Orthorhombic LaPd2Pt2Ag from first principles

This crystal was modelled from SrPd4Ag (F-43m) by replacing 50% of the Pd by Pt in an ordered pattern, then replacing Sr by La.

Method
Our DFT code relaxed the cell in PBEsol, with our DFT code's soft PAW datasets, plane waves to 420 eV, Gaussian smearing of 0.1 eV. A copy was also relaxed with the hybrid HSE06 (our DFT code), the machine-learned potential SevenNet-0 and r2SCAN (our DFT code).

Computing times, on virtual CPUs of a shared AMD EPYC server
Method | k-points | One run
PBEsol (our DFT code) | 9×9×9 | 75 s on 1 CPU
r2SCAN (our DFT code) | 9×9×9 | 79 s on 1 CPU
HSE06 (our DFT code) | 7×7×7 | 78 s on 6 CPUs
HSEsol (our DFT code) | 7×7×7 | 77 s on 6 CPUs
SevenNet-0 | n/a | under 1 s on 1 CPU
PBEsol+DMFT (w2dynamics) | 8×8×8 | not given
One run is the wall time to compute the 6-atom cell from scratch, at fixed geometry with those k-points, plus any analysis of its bands, orbitals and charges, which differs between methods. DMFT's k-points and times are for primitive cells, which can have fewer atoms, and one run covers its bands and all the iterations of its loop.

HSE06 tends to make a metal's bands too wide and its moments too large, so a GGA is often nearer to measurement. The density of states is a broadened average over interpolated bands, and can be 20% or more from the value at the Fermi level itself.

Structure
The crystal is orthorhombic (Imm2). Its primitive cell in extended XYZ format, in Å:
6
Lattice="0 3.7806 3.7806 3.7799 0.0077 3.7729 3.7799 3.7729 0.0077" pbc="T T T"
La 0.011 3.781 3.781
Pd 4.714 2.844 4.717
Pd 4.714 4.717 2.844
Pt 2.832 2.84 2.84
Pt 2.832 4.722 4.722
Ag 5.688 5.671 5.671

Stability
At 0 K, PBEsol finds no imaginary vibration at the zone centre.

Properties
Property | PBEsol | HSE06 | SevenNet-0 | r2SCAN
Formation energy (eV/atom) | −0.615 | −0.757 | −0.647 | −0.689
Volume per atom (Å³) | 17.94 | 18.44 | 18.93 | 18.46
Bulk modulus (GPa) | 159 | n/a | 138 | 148
Density of states at E_F (states/eV per atom) | 0.75 | 0.60 | n/a | 0.75
Shear modulus (GPa) | 60 | n/a | 41 | 53
Debye temperature from elasticity (K) | 274 | n/a | 229 | 258
Highest phonon at Γ (cm⁻¹) | 267 | n/a | 237 | 255

It has no band gap in PBEsol, and the states at the Fermi level are mainly Pt d and Pd d. It has none in HSE06 or HSEsol either. MS-B86bl in the program VASP has no result, as it failed a test of convergence. Dynamical mean-field theory (PBEsol+DMFT in w2dynamics; U = 5.1 eV and J = 0.7 eV on Pd d; no 4f states) describes the paramagnet at 600 K. Such results depend on U and J. The paramagnet is a Fermi liquid. It has a mass enhancement of 1.0 and no large unscreened d moment.